Relaxed structures: CuInSe2

The amount of Be in CuInSe2 was varied, by putting it in place of one Cu atom in cells of 40 and 16 atoms. In each cell the atoms and the lattice relaxed.

CuInSe2 (I-42d), relaxed in BEEF-vdW (VASP):
{"group": "I-42d", "cell": {"a": 5.922, "c": 11.92}, "sites": [["Cu", "4a", 0, 0, 0], ["In", "4b", 0, 0, 0.5], ["Se", "8d", 0.2214, 0.75, 0.125]]}

CuInSe2 (I-42d), relaxed in r2SCAN+rVV10 (our DFT code):
{"group": "I-42d", "cell": {"a": 5.774, "c": 11.616}, "sites": [["Cu", "4a", 0, 0, 0], ["In", "4b", 0, 0, 0.5], ["Se", "8d", 0.2195, 0.75, 0.125]]}

Be substituting for Cu in CuInSe2 (I-42d), 10% Be, relaxed in r2SCAN (our DFT code):
{"group": "I-4", "cell": {"a": 12.96, "c": 11.7}, "sites": [["Be", "2c", 0, 0.5, 0.25], ["Cu", "2a", 0, 0, 0], ["Cu", "8g", 0.0975, 0.3019, 0.495], ["Cu", "8g", 0.0978, 0.8004, 0.752], ["In", "2b", 0, 0, 0.5], ["In", "2d", 0, 0.5, 0.75], ["In", "8g", 0.102, 0.3021, 0.0004], ["In", "8g", 0.1029, 0.8003, 0.2541], ["Se", "8g", 0.0401, 0.1447, 0.8772], ["Se", "8g", 0.0427, 0.6627, 0.6255], ["Se", "8g", 0.0525, 0.6315, 0.1333], ["Se", "8g", 0.0624, 0.1551, 0.3736], ["Se", "8g", 0.234, 0.7425, 0.8785]]}

Be substituting for Cu in CuInSe2 (I-42d), 10% Be, relaxed in PBEsol (our DFT code):
{"group": "I-4", "cell": {"a": 12.867, "c": 11.615}, "sites": [["Be", "2c", 0, 0.5, 0.25], ["Cu", "2a", 0, 0, 0], ["Cu", "8g", 0.0972, 0.302, 0.4945], ["Cu", "8g", 0.0978, 0.8001, 0.7519], ["In", "2b", 0, 0, 0.5], ["In", "2d", 0, 0.5, 0.75], ["In", "8g", 0.1023, 0.3021, 0.0009], ["In", "8g", 0.103, 0.8004, 0.2542], ["Se", "8g", 0.0382, 0.1441, 0.8775], ["Se", "8g", 0.042, 0.6646, 0.6252], ["Se", "8g", 0.0534, 0.6304, 0.1329], ["Se", "8g", 0.0644, 0.1557, 0.3735], ["Se", "8g", 0.2317, 0.7412, 0.8787]]}

Be substituting for Cu in CuInSe2 (I-42d), 10% Be, relaxed in BEEF-vdW (VASP):
{"group": "I-4", "cell": {"a": 13.209, "c": 11.94}, "sites": [["Be", "2c", 0, 0.5, 0.25], ["Cu", "2a", 0, 0, 0], ["Cu", "8g", 0.0967, 0.3017, 0.4945], ["Cu", "8g", 0.0975, 0.8005, 0.7528], ["In", "2b", 0, 0, 0.5], ["In", "2d", 0, 0.5, 0.75], ["In", "8g", 0.1021, 0.3027, 0.0009], ["In", "8g", 0.1028, 0.7997, 0.2542], ["Se", "8g", 0.0413, 0.1449, 0.8775], ["Se", "8g", 0.0428, 0.6625, 0.6257], ["Se", "8g", 0.0519, 0.6303, 0.1346], ["Se", "8g", 0.062, 0.1547, 0.3733], ["Se", "8g", 0.2344, 0.7424, 0.8787]]}

Be substituting for Cu in CuInSe2 (I-42d), 10% Be, relaxed in r2SCAN+rVV10 (our DFT code):
{"group": "I-4", "cell": {"a": 12.893, "c": 11.645}, "sites": [["Be", "2c", 0, 0.5, 0.25], ["Cu", "2a", 0, 0, 0], ["Cu", "8g", 0.0976, 0.3023, 0.4947], ["Cu", "8g", 0.0979, 0.8004, 0.7519], ["In", "2b", 0, 0, 0.5], ["In", "2d", 0, 0.5, 0.75], ["In", "8g", 0.1019, 0.3021, 0.0004], ["In", "8g", 0.1031, 0.8004, 0.2542], ["Se", "8g", 0.0398, 0.1445, 0.8772], ["Se", "8g", 0.0424, 0.6631, 0.6255], ["Se", "8g", 0.0526, 0.6314, 0.1335], ["Se", "8g", 0.0628, 0.1553, 0.3737], ["Se", "8g", 0.2334, 0.7422, 0.8787]]}

Be substituting for Cu in CuInSe2 (I-42d), 10% Be, relaxed in HSE06 (our DFT code):
{"group": "I-4", "cell": {"a": 13.005, "c": 11.746}, "sites": [["Be", "2c", 0, 0.5, 0.25], ["Cu", "2a", 0, 0, 0], ["Cu", "8g", 0.0975, 0.3019, 0.4947], ["Cu", "8g", 0.0976, 0.8007, 0.7521], ["In", "2b", 0, 0, 0.5], ["In", "2d", 0, 0.5, 0.75], ["In", "8g", 0.1021, 0.3027, 0.0006], ["In", "8g", 0.1028, 0.7999, 0.2536], ["Se", "8g", 0.0431, 0.1461, 0.8776], ["Se", "8g", 0.0436, 0.6604, 0.6256], ["Se", "8g", 0.0506, 0.6322, 0.1345], ["Se", "8g", 0.0597, 0.154, 0.3734], ["Se", "8g", 0.2367, 0.7437, 0.8782]]}

Be substituting for Cu in CuInSe2 (I-42d), 25% Be, relaxed in r2SCAN (our DFT code):
16
Lattice="-2.8904 -2.8806 -5.7634 -2.8904 -2.8806 5.7634 -5.8926 5.873 0" pbc="T T T"
Se -7.495 1.529 -4.414
Se -4.124 -1.331 -4.239
In -5.809 -2.853 -2.823
Be -2.918 0.028 -2.828
In -5.865 2.964 -2.799
Se -7.3 -1.174 -1.495
Se -10.211 1.341 -1.495
Se -1.607 -1.129 -1.44
Se -4.23 1.185 -1.44
Cu -5.802 -5.698 0.002
In -2.928 -2.91 0.006
In -8.689 -2.795 0.006
Cu -5.815 -0.007 0.002
Se -7.125 1.519 1.349
Se -4.603 -1.494 1.524
Cu -5.865 2.964 2.792

Be substituting for Cu in CuInSe2 (I-42d), 25% Be, relaxed in PBEsol (our DFT code):
16
Lattice="-2.8716 -2.8623 -5.7255 -2.8716 -2.8623 5.7255 -5.841 5.8224 0" pbc="T T T"
Se -7.459 1.524 -4.375
Se -4.076 -1.334 -4.216
In -5.768 -2.838 -2.799
Be -2.896 0.024 -2.824
In -5.817 2.936 -2.778
Se -7.244 -1.143 -1.486
Se -10.132 1.29 -1.486
Se -1.586 -1.112 -1.428
Se -4.206 1.161 -1.428
Cu -5.772 -5.659 -0.002
In -2.91 -2.899 0.008
In -8.625 -2.776 0.008
Cu -5.764 -0.016 -0.002
Se -7.046 1.485 1.351
Se -4.587 -1.479 1.51
Cu -5.817 2.936 2.771

Be substituting for Cu in CuInSe2 (I-42d), 25% Be, relaxed in BEEF-vdW (VASP):
16
Lattice="-2.951 -2.9376 -5.887 -2.951 -2.9376 5.887 -5.9919 5.9649 0" pbc="T T T"
Se -7.631 1.526 -4.518
Se -4.194 -1.353 -4.306
In -5.924 -2.915 -2.877
Be -2.973 0.022 -2.883
In -5.969 3.005 -2.885
Se -7.44 -1.213 -1.518
Se -1.652 -1.154 -1.482
Se -4.295 1.198 -1.482
Se -10.401 1.348 -1.518
Cu -5.927 -5.815 0
In -3.002 -2.956 0.007
In -8.847 -2.874 0.007
Cu -5.922 -0.015 0
Se -7.259 1.546 1.369
Se -4.704 -1.539 1.581
Cu -5.969 3.005 2.845

Be substituting for Cu in CuInSe2 (I-42d), 25% Be, relaxed in r2SCAN+rVV10 (our DFT code):
16
Lattice="-2.8746 -2.8637 -5.7254 -2.8746 -2.8637 5.7254 -5.8755 5.8536 0" pbc="T T T"
Se -7.466 1.546 -4.383
Se -4.102 -1.318 -4.216
In -5.781 -2.832 -2.807
Be -2.906 0.032 -2.812
In -5.844 2.958 -2.757
Se -7.267 -1.151 -1.496
Se -10.17 1.34 -1.496
Se -1.601 -1.119 -1.426
Se -4.211 1.182 -1.426
Cu -5.774 -5.66 0.002
In -2.914 -2.903 0.01
In -8.648 -2.761 0.01
Cu -5.788 -0.004 0.002
Se -7.097 1.507 1.343
Se -4.585 -1.483 1.51
Cu -5.844 2.958 2.765
